Relaxed structures: Zr2TiGeO8

One point defect at a time was put into Zr2TiGeO8: O vacancy (site 4 of 4); Zr vacancy (site 1 of 2); Ge-on-Zr antisite (site 1 of 2). The perfect cell has 36 atoms. Its lattice was held, and the atoms relaxed.

Zr2TiGeO8 (P1), relaxed in HSE06:
36
Lattice="-5.4292 5.4424 -0.0331 -2.6841 -5.4424 5.0533 2.7451 5.4424 5.0864" pbc="T T T"
O -4.131 4.154 0.385
O -1.298 1.281 0.454
O -0.032 0.062 1.984
O -2.659 2.672 2.062
Ti -1.342 1.335 2.527
Zr -4.057 4.129 2.51
O -5.453 2.671 2.958
O -0.024 2.671 2.991
O -2.653 0.063 3.069
O -2.653 5.505 3.069
O -3.982 -1.288 4.635
O -6.814 1.28 4.566
O -1.385 1.28 4.599
O -3.982 4.155 4.635
O -1.385 6.723 4.599
O 1.447 4.155 4.669
Zr -5.399 2.676 5.037
Ge -2.684 -5.429 5.053
Ge -2.684 0.014 5.053
Zr 0.031 2.676 5.07
Ge -2.684 5.456 5.053
Zr 0.031 8.118 5.07
O -1.386 -1.288 5.471
O -3.983 1.281 5.508
O -1.386 4.154 5.471
O -3.983 6.723 5.508
O -2.716 0.062 7.038
O -2.716 5.504 7.038
O -5.343 2.672 7.116
O 0.086 2.672 7.149
Zr -1.312 -1.313 7.596
Ti -4.026 1.335 7.58
Zr -1.312 4.129 7.596
Ti -4.026 6.777 7.58
O -2.708 2.671 8.044
O -5.337 5.505 8.122

Zr2TiGeO8 (started in P1), relaxed in PBEsol:
{"group": "P2", "cell": {"a": 5.439, "b": 5.46, "c": 5.727, "beta": 117.72}, "sites": [["Ge", "1a", 0, 0.0026, 0], ["O", "2e", 0.1884, 0.0111, 0.3919], ["O", "2e", 0.195, 0.2361, 0.9088], ["O", "2e", 0.2797, 0.7626, 0.0803], ["O", "2e", 0.287, 0.4911, 0.5891], ["Ti", "1b", 0, 0.2457, 0.5], ["Zr", "1c", 0.5, 0.4924, 0], ["Zr", "1d", 0.5, 0.7575, 0.5]]}

Zr2TiGeO8 (started in P1), relaxed in r2SCAN:
{"group": "P2", "cell": {"a": 5.447, "b": 5.469, "c": 5.728, "beta": 117.7}, "sites": [["Ge", "1a", 0, 0.0024, 0], ["O", "2e", 0.1877, 0.0112, 0.3914], ["O", "2e", 0.195, 0.2351, 0.911], ["O", "2e", 0.2781, 0.7638, 0.0789], ["O", "2e", 0.2867, 0.4909, 0.5887], ["Ti", "1b", 0, 0.2452, 0.5], ["Zr", "1c", 0.5, 0.4916, 0], ["Zr", "1d", 0.5, 0.7587, 0.5]]}

A neutral O vacancy (site 4 of 4) in Zr2TiGeO8 (P1), 36-atom cell, relaxed in HSE06:
35
Lattice="-5.4292 5.4424 -0.0331 -2.6841 -5.4424 5.0533 2.7451 5.4424 5.0864" pbc="T T T"
O -1.306 1.262 0.434
O -4.1 4.179 0.392
O -0.055 0.037 1.977
O -2.625 2.697 2.066
Ti -1.341 1.321 2.519
Zr -4.043 4.143 2.509
O -5.45 2.673 2.936
O 0.033 2.624 2.983
O -2.661 0.074 3.062
O -2.708 5.572 3.083
O -6.832 1.286 4.547
O -3.965 -1.284 4.633
O -1.402 1.286 4.594
O -3.962 4.134 4.635
O -1.422 6.767 4.649
O 1.479 4.114 4.666
Zr -5.39 2.666 5.002
Ge -2.688 0.017 5.071
Zr 0.028 2.674 5.069
Ge -2.691 5.472 5.058
Zr 0.03 8.118 5.072
O -1.337 -1.325 5.502
O -1.373 4.17 5.459
O -4.026 6.695 5.522
O -4.032 1.313 5.591
O -2.689 0.043 6.978
O -2.701 5.523 7.034
O 0.064 2.659 7.153
Zr -1.322 -1.316 7.585
Ti -4.02 1.341 7.597
Zr -1.316 4.138 7.591
Ti -4.034 6.771 7.575
O -2.758 2.727 8.047
O -5.304 5.443 8.108
Ge -5.364 5.439 10.099

A neutral O vacancy (site 4 of 4) in Zr2TiGeO8 (P1), 36-atom cell, relaxed in PBEsol:
35
Lattice="-5.4387 5.4603 -0.0301 -2.6917 -5.4603 5.0546 2.7471 5.4603 5.0847" pbc="T T T"
O -1.304 1.276 0.424
O -4.096 4.191 0.393
O -0.05 0.036 1.98
O -2.623 2.716 2.075
Ti -1.341 1.33 2.525
Zr -4.046 4.154 2.507
O -5.463 2.691 2.929
O -2.675 0.067 3.04
O 0.065 2.627 2.97
O -2.722 5.599 3.085
O -3.996 -1.299 4.62
O -6.843 1.3 4.551
O -1.405 1.317 4.564
O -3.974 4.14 4.639
O 1.482 4.121 4.681
O -1.417 6.782 4.66
Ge -8.122 -0.002 5.021
Ge -2.704 0.023 5.049
Zr -5.414 2.692 4.988
Zr 0.031 2.69 5.064
Ge -2.701 5.487 5.065
Zr 0.031 8.144 5.075
O -1.335 -1.326 5.52
O -1.378 4.171 5.451
O -4.047 6.713 5.523
O -4.082 1.343 5.652
O -2.7 0.048 6.986
O -2.707 5.538 7.037
O 0.048 2.655 7.156
Zr -1.334 -1.313 7.594
Ti -4 1.313 7.618
Zr -1.327 4.136 7.587
Ti -4.046 6.792 7.577
O -2.791 2.735 8.041
O -5.304 5.445 8.112

A neutral O vacancy (site 4 of 4) in Zr2TiGeO8 (P1), 36-atom cell, relaxed in r2SCAN:
35
Lattice="-5.4466 5.4686 -0.0327 -2.6932 -5.4686 5.0559 2.7535 5.4686 5.0886" pbc="T T T"
O -1.308 1.267 0.42
O -4.111 4.202 0.384
O -0.055 0.035 1.978
O -2.631 2.713 2.075
Ti -1.344 1.328 2.523
Zr -4.055 4.164 2.509
O -5.469 2.69 2.93
O 0.045 2.631 2.977
O -2.673 0.072 3.063
O -2.718 5.602 3.083
O -3.984 -1.288 4.642
O -6.856 1.294 4.563
O -1.413 1.301 4.6
O -3.973 4.157 4.647
O 1.488 4.132 4.681
O -1.426 6.794 4.663
Zr -5.412 2.686 5.003
Ge -2.699 0.018 5.066
Zr 0.029 2.689 5.071
Ge -2.701 5.498 5.064
Zr 0.031 8.155 5.076
O -1.347 -1.32 5.492
O -1.378 4.192 5.452
O -4.04 6.724 5.515
O -4.052 1.321 5.596
O -2.7 0.042 6.983
O -2.709 5.55 7.038
O 0.057 2.667 7.164
Zr -1.323 -1.324 7.588
Ti -4.021 1.334 7.603
Zr -1.323 4.155 7.594
Ti -4.047 6.805 7.582
O -2.777 2.739 8.043
O -5.317 5.463 8.115
Ge -5.381 5.465 10.104

A neutral Zr vacancy (site 1 of 2) in Zr2TiGeO8 (P1), 36-atom cell, spin-polarized, relaxed in HSE06:
35
Lattice="-5.4292 5.4424 -0.0331 -2.6841 -5.4424 5.0533 2.7451 5.4424 5.0864" pbc="T T T"
Zr -2.7 2.781 0.056
Ge -0.096 -0.097 0.229
O -1.376 1.265 0.549
O -4.134 4.147 0.588
O -0.075 0.022 2.079
O -2.638 2.773 2.153
Ti -1.34 1.454 2.514
Zr -4.159 4.032 2.714
O 0.025 2.719 2.859
O -2.734 0.144 2.975
O -5.496 2.648 2.989
O -2.691 5.451 3.248
O -7.251 0.873 4.124
O -3.999 -1.263 4.543
O -1.341 1.368 4.469
O 1.607 4.173 4.458
O -1.41 6.854 4.72
Ge -2.583 -0.033 4.759
Zr 0.081 2.789 4.964
O -3.96 4.164 4.981
Ge -2.661 5.564 5.13
O -1.45 -1.177 5.384
O -1.405 4.177 5.397
O -4 6.807 5.423
O -3.485 0.856 6.031
O 0.163 2.889 7.024
O -2.678 5.584 7.008
O -5.286 2.437 7.071
Zr -1.089 -1.54 7.26
O -0.114 0.246 7.401
Zr -1.378 4.107 7.528
Ti -3.99 6.925 7.523
O -2.709 -0.08 7.679
Ti -4.112 1.379 7.782
O -2.712 2.682 8.11

A neutral Zr vacancy (site 1 of 2) in Zr2TiGeO8 (P1), 36-atom cell, spin-polarized, relaxed in PBEsol:
35
Lattice="-5.4387 5.4603 -0.0301 -2.6917 -5.4603 5.0546 2.7471 5.4603 5.0847" pbc="T T T"
Zr -2.735 2.796 0.074
Ge -0.122 -0.11 0.253
O -1.374 1.283 0.558
O -4.173 4.153 0.601
O -0.103 -0.002 2.112
O -2.679 2.771 2.177
Ti -1.363 1.466 2.522
Zr -4.183 4.055 2.783
O 0.01 2.727 2.85
O -2.766 0.151 2.98
O -5.478 2.605 3.059
O -2.603 5.408 3.188
O -7.276 0.869 4.125
O -1.303 1.336 4.483
O 1.568 4.192 4.461
O -4.037 -1.265 4.57
O -1.382 6.828 4.728
Ge -2.615 -0.025 4.779
Zr 0.049 2.805 4.942
O -4.1 4.386 4.914
Ge -2.658 5.538 5.099
O -1.491 -1.233 5.345
O -1.417 4.153 5.405
O -3.96 6.872 5.402
O -3.52 0.951 5.961
O 0.17 2.881 7.026
O -2.692 5.584 7.001
O -5.307 2.441 7.145
Zr -1.105 -1.531 7.244
O -0.03 0.191 7.408
Zr -1.381 4.111 7.548
Ti -3.976 6.957 7.503
O -2.598 -0.009 7.639
Ti -4.056 1.347 7.75
O -2.728 2.722 8.128

A neutral Zr vacancy (site 1 of 2) in Zr2TiGeO8 (P1), 36-atom cell, spin-polarized, relaxed in r2SCAN:
35
Lattice="-5.4466 5.4686 -0.0327 -2.6932 -5.4686 5.0559 2.7535 5.4686 5.0886" pbc="T T T"
Zr -2.719 2.793 0.061
Ge -0.108 -0.107 0.241
O -1.378 1.267 0.546
O -4.164 4.162 0.589
O -0.09 0.004 2.097
O -2.658 2.784 2.167
Ti -1.35 1.461 2.518
Zr -4.177 4.051 2.744
O 0.024 2.729 2.847
O -2.762 0.157 2.979
O -5.502 2.637 3.031
O -2.677 5.458 3.234
O -7.281 0.868 4.132
O -1.329 1.36 4.481
O 1.602 4.198 4.459
O -4.008 -1.278 4.561
O -1.399 6.86 4.731
Ge -2.6 -0.028 4.766
Zr 0.076 2.805 4.956
O -4.011 4.246 4.992
Ge -2.669 5.585 5.125
O -1.452 -1.194 5.349
O -1.431 4.181 5.391
O -3.995 6.855 5.413
O -3.508 0.885 5.999
O 0.179 2.917 7.03
O -2.694 5.61 7.012
O -5.308 2.441 7.1
Zr -1.092 -1.542 7.244
O -0.118 0.256 7.389
Zr -1.385 4.128 7.539
Ti -3.996 6.968 7.523
O -2.65 -0.052 7.681
Ti -4.096 1.363 7.767
O -2.729 2.711 8.113

A neutral Ge-on-Zr antisite (site 1 of 2) in Zr2TiGeO8 (P1), 36-atom cell, relaxed in HSE06:
36
Lattice="-5.4292 5.4424 -0.0331 -2.6841 -5.4424 5.0533 2.7451 5.4424 5.0864" pbc="T T T"
Ge -5.399 5.476 0.006
O -4.144 4.139 0.421
O -1.295 1.287 0.467
O -0.037 0.047 2.007
O -2.678 2.659 2.064
Ti -1.332 1.352 2.525
Zr -4.073 4.101 2.579
O -0.005 2.702 2.971
O -2.66 0.062 3.054
O -2.674 5.483 3.087
O -5.441 2.665 3.186
O -3.994 -1.297 4.619
O -6.753 1.34 4.63
O -1.374 1.289 4.574
O 1.465 4.157 4.634
O -1.405 6.716 4.586
O -4.034 4.093 4.695
Ge -2.695 0.023 4.977
Ge -5.412 2.678 5.052
Zr 0.068 2.69 5.064
Ge -2.71 5.439 5.081
Zr -0.005 8.102 5.07
O -1.301 -1.363 5.423
O -4.063 1.351 5.46
O -1.391 4.147 5.48
O -3.977 6.727 5.524
O -2.716 0.061 6.894
O -5.359 2.665 6.94
O -2.704 5.529 7.07
O 0.122 2.69 7.157
Zr -1.288 -1.303 7.532
Ti -4.055 1.334 7.499
Zr -1.323 4.109 7.592
Ti -4.003 6.8 7.659
O -2.741 2.645 8.017
O -5.305 5.533 8.182

A neutral Ge-on-Zr antisite (site 1 of 2) in Zr2TiGeO8 (P1), 36-atom cell, relaxed in PBEsol:
36
Lattice="-5.4387 5.4603 -0.0301 -2.6917 -5.4603 5.0546 2.7471 5.4603 5.0847" pbc="T T T"
O -4.145 4.148 0.418
O -1.303 1.296 0.466
O -0.034 0.049 2.007
O -2.684 2.67 2.068
Ti -1.336 1.36 2.524
Zr -4.083 4.108 2.572
O -2.667 0.06 3.048
O -0.006 2.712 2.967
O -2.689 5.493 3.096
O -5.453 2.672 3.173
O -4.009 -1.306 4.623
O -6.765 1.349 4.623
O -1.374 1.299 4.574
O 1.463 4.168 4.639
O -1.407 6.744 4.581
O -4.053 4.099 4.692
Ge -2.7 0.021 4.981
Ge -8.099 0.038 5.063
Ge -5.419 2.689 5.057
Zr 0.061 2.703 5.061
Ge -2.719 5.454 5.083
Zr -0.002 8.136 5.068
O -1.31 -1.361 5.432
O -4.071 1.351 5.475
O -1.39 4.156 5.473
O -3.993 6.755 5.529
O -2.725 0.059 6.913
O -5.374 2.673 6.958
O -2.709 5.541 7.066
O 0.115 2.701 7.157
Zr -1.295 -1.308 7.542
Ti -4.065 1.337 7.52
Zr -1.328 4.116 7.591
Ti -4.015 6.825 7.647
O -2.744 2.657 8.016
O -5.32 5.552 8.181

A neutral Ge-on-Zr antisite (site 1 of 2) in Zr2TiGeO8 (P1), 36-atom cell, relaxed in r2SCAN:
36
Lattice="-5.4466 5.4686 -0.0327 -2.6932 -5.4686 5.0559 2.7535 5.4686 5.0886" pbc="T T T"
O -4.156 4.163 0.411
O -1.296 1.294 0.456
O -0.037 0.046 2.008
O -2.688 2.672 2.071
Ti -1.336 1.359 2.525
Zr -4.088 4.12 2.58
O -0.004 2.715 2.967
O -2.669 0.062 3.052
O -2.686 5.506 3.094
O -5.457 2.677 3.186
O -4.006 -1.3 4.63
O -6.774 1.348 4.641
O -1.381 1.294 4.587
O 1.471 4.18 4.647
O -1.411 6.748 4.599
O -4.05 4.11 4.706
Ge -2.705 0.023 4.978
Ge -8.109 0.035 5.063
Ge -5.429 2.691 5.056
Zr 0.068 2.702 5.065
Ge -2.72 5.463 5.084
Zr -0.004 8.142 5.071
O -1.305 -1.369 5.419
O -4.078 1.357 5.456
O -1.397 4.168 5.472
O -3.991 6.756 5.515
O -2.726 0.06 6.898
O -5.379 2.677 6.947
O -2.711 5.555 7.072
O 0.123 2.704 7.166
Zr -1.292 -1.307 7.536
Ti -4.07 1.339 7.506
Zr -1.327 4.128 7.594
Ti -4.015 6.834 7.663
O -2.748 2.659 8.015
O -5.322 5.56 8.189
